AgAu3Ga4O8 (R-3m)

AgAu3Ga4O8 was modelled from AgInO2 (R-3m) by replacing 75% of the Ag by Au in an ordered pattern, then replacing In by Ga.

How was it computed?
HSE06: hybrid DFT (our DFT code), gave the structure
r2SCAN: meta-GGA DFT (our DFT code), relaxed for itself
Hartree-Fock+SOC: Hartree-Fock theory (our DFT code), at the HSE06 geometry

Computing times, on virtual CPUs of a shared AMD EPYC server
Method | k-points | One run
HSE06 (our DFT code) | 5×5×5 | 56 s on 6 CPUs
r2SCAN (our DFT code) | 5×5×5 | 45 s on 1 CPU
r2SCAN+D3(BJ) (VASP) | 5×5×5 | not given
TASK (VASP) | 5×5×5 | not given
Hartree-Fock+SOC (our DFT code) | 3×3×3 | 7 min on 4 CPUs
G0W0@r2SCAN (VASP) | 2×2×2 | not given
evGW@r2SCAN (VASP) | 2×2×2 | not given
One run is the wall time to compute the 16-atom cell from scratch, at fixed geometry with those k-points, plus any analysis of its bands, orbitals and charges, which differs between methods.

Hartree-Fock is exact exchange with no correlation, and so no screening. Hartree-Fock typically makes a semiconductor's gap 5.9 eV too wide.

Where are the atoms?
Trigonal, R-3m (No. 166, hexagonal axes), with a = 6.017 Å, c = 18.445 Å
O 18h (0.3296, 0.1648, 0.0549), 6c (0, 0, 0.3829)
Au 9d (0, 1/2, 1/2)
Ag 3b (0, 0, 1/2)
Ga 9e (0, 1/2, 0), 3a (0, 0, 0)

Ga has 6 O at 1.96 to 2.02 Å.

What is known of its stability?
At 0 K, PBEsol in our DFT code finds no imaginary vibration at the zone centre.

What does the calculation predict?
Property | Method and value
Band gap (eV) | HSE06 gives 1.27, r2SCAN gives 0.50, Hartree-Fock+SOC gives 8.61
Formation energy (eV/atom) | HSE06 gives −1.231, r2SCAN gives −1.370
Volume per atom (Å³) | HSE06 gives 12.05, r2SCAN gives 12.02
Harmonic-mean electron mass (m_e) | r2SCAN gives 0.513
Harmonic-mean hole mass (m_e) | r2SCAN gives 0.38

In HSE06 the gap is direct. evGW@r2SCAN tends to overestimate gaps. The self-consistent evGW@r2SCAN in the program VASP gives a band gap of 1.52 eV.